Relaxed structures: TiMoCo

In TiMoCo, every Ti atom was replaced by Al or Nb. Each began in the structure of TiMoCo, and the atoms and the lattice relaxed within its symmetry.

TiMoCo (Ima2), relaxed in LDA (SIESTA):
{"group": "Ima2", "cell": {"a": 4.759, "b": 5.798, "c": 5.825}, "sites": [["Co", "4a", 0, 0, 0.7484], ["Mo", "4b", 0.25, 0.1575, 0.0918], ["Ti", "4b", 0.25, 0.6598, 0.9098]]}

NbMoCo (Ima2), relaxed in r2SCAN (our DFT code):
{"group": "Ima2", "cell": {"a": 4.867, "b": 5.997, "c": 6.006}, "sites": [["Co", "4a", 0, 0, 0.2514], ["Mo", "4b", 0.25, 0.6603, 0.0907], ["Nb", "4b", 0.25, 0.1582, 0.9079]]}

NbMoCo (Ima2), relaxed in LDA (SIESTA):
{"group": "Ima2", "cell": {"a": 4.795, "b": 5.929, "c": 5.936}, "sites": [["Co", "4a", 0, 0, 0.2512], ["Mo", "4b", 0.25, 0.6594, 0.0912], ["Nb", "4b", 0.25, 0.1583, 0.9076]]}
